Relaxed structures: BaSrAl4

One point defect at a time was put into BaSrAl4: Al vacancy; Ba vacancy; Sr-on-Ba antisite. The perfect cell has 24 atoms. Its lattice was held, and the atoms relaxed.

BaSrAl4 (F-43m), relaxed in vdW-DF2 (VASP):
{"group": "F-43m", "cell": {"a": 8.577}, "sites": [["Al", "16e", 0.1247, 0.1247, 0.6247], ["Ba", "4a", 0, 0, 0], ["Sr", "4c", 0.25, 0.25, 0.25]]}

A neutral Al vacancy in BaSrAl4 (F-43m), 24-atom cell, relaxed in r2SCAN (our DFT code):
{"group": "R3m", "cell": {"a": 11.866, "c": 14.533}, "sites": [["Al", "9b", 0.0012, 0.5006, 0.3746], ["Al", "9b", 0.0823, 0.1647, 0.5541], ["Al", "9b", 0.1687, 0.0844, 0.1963], ["Al", "18c", 0.0823, 0.4137, 0.5416], ["Ba", "3a", 0, 0, 0.9923], ["Ba", "9b", 0.0116, 0.5058, 0.0004], ["Sr", "3a", 0, 0, 0.7566], ["Sr", "9b", 0.1669, 0.3337, 0.0835]]}

A neutral Al vacancy in BaSrAl4 (F-43m), 24-atom cell, relaxed in PBEsol (our DFT code):
{"group": "R3m", "cell": {"a": 11.735, "c": 14.372}, "sites": [["Al", "9b", 0.0011, 0.5005, 0.3747], ["Al", "9b", 0.082, 0.164, 0.5524], ["Al", "9b", 0.1665, 0.0832, 0.198], ["Al", "18c", 0.082, 0.414, 0.5415], ["Ba", "3a", 0, 0, 0.9926], ["Ba", "9b", 0.0103, 0.5051, 0.0002], ["Sr", "3a", 0, 0, 0.7562], ["Sr", "9b", 0.167, 0.3339, 0.0837]]}

A neutral Al vacancy in BaSrAl4 (F-43m), 24-atom cell, relaxed in vdW-DF2 (VASP):
{"group": "R3m", "cell": {"a": 12.13, "c": 14.856}, "sites": [["Al", "9b", 0.0085, 0.5042, 0.3675], ["Al", "9b", 0.0805, 0.161, 0.5502], ["Al", "9b", 0.2173, 0.1086, 0.1967], ["Al", "18c", 0.0945, 0.4143, 0.5443], ["Ba", "3a", 0, 0, 0.0149], ["Ba", "9b", 0.0157, 0.5079, 0.9967], ["Sr", "3a", 0, 0, 0.756], ["Sr", "9b", 0.0021, 0.5011, 0.7517]]}

A neutral Ba vacancy in BaSrAl4 (F-43m), 24-atom cell, relaxed in r2SCAN (our DFT code):
{"group": "P-43m", "cell": {"a": 8.391}, "sites": [["Al", "4e", 0.374, 0.374, 0.626], ["Al", "12i", 0.1238, 0.1238, 0.6271], ["Ba", "3c", 0, 0.5, 0.5], ["Sr", "4e", 0.2381, 0.2381, 0.2381]]}

A neutral Ba vacancy in BaSrAl4 (F-43m), 24-atom cell, relaxed in PBEsol (our DFT code):
{"group": "P-43m", "cell": {"a": 8.298}, "sites": [["Al", "4e", 0.3742, 0.3742, 0.6258], ["Al", "12i", 0.1238, 0.1238, 0.627], ["Ba", "3c", 0, 0.5, 0.5], ["Sr", "4e", 0.2386, 0.2386, 0.2386]]}

A neutral Ba vacancy in BaSrAl4 (F-43m), 24-atom cell, relaxed in vdW-DF2 (VASP):
{"group": "P-43m", "cell": {"a": 8.577}, "sites": [["Al", "4e", 0.3755, 0.3755, 0.6245], ["Al", "12i", 0.1237, 0.1237, 0.6283], ["Ba", "3c", 0, 0.5, 0.5], ["Sr", "4e", 0.2344, 0.2344, 0.2344]]}

A neutral Sr-on-Ba antisite in BaSrAl4 (F-43m), 24-atom cell, relaxed in r2SCAN (our DFT code):
{"group": "P-43m", "cell": {"a": 8.391}, "sites": [["Al", "4e", 0.3732, 0.3732, 0.6268], ["Al", "12i", 0.1222, 0.1222, 0.6289], ["Ba", "3c", 0, 0.5, 0.5], ["Sr", "1a", 0, 0, 0], ["Sr", "4e", 0.2513, 0.2513, 0.2513]]}

A neutral Sr-on-Ba antisite in BaSrAl4 (F-43m), 24-atom cell, relaxed in PBEsol (our DFT code):
{"group": "P-43m", "cell": {"a": 8.298}, "sites": [["Al", "4e", 0.3734, 0.3734, 0.6266], ["Al", "12i", 0.1226, 0.1226, 0.6283], ["Ba", "3c", 0, 0.5, 0.5], ["Sr", "1a", 0, 0, 0], ["Sr", "4e", 0.2513, 0.2513, 0.2513]]}

A neutral Sr-on-Ba antisite in BaSrAl4 (F-43m), 24-atom cell, relaxed in vdW-DF2 (VASP):
{"group": "P-43m", "cell": {"a": 8.577}, "sites": [["Al", "4e", 0.3729, 0.3729, 0.6271], ["Al", "12i", 0.1214, 0.1214, 0.6295], ["Ba", "3c", 0, 0.5, 0.5], ["Sr", "1a", 0, 0, 0], ["Sr", "4e", 0.2501, 0.2501, 0.2501]]}
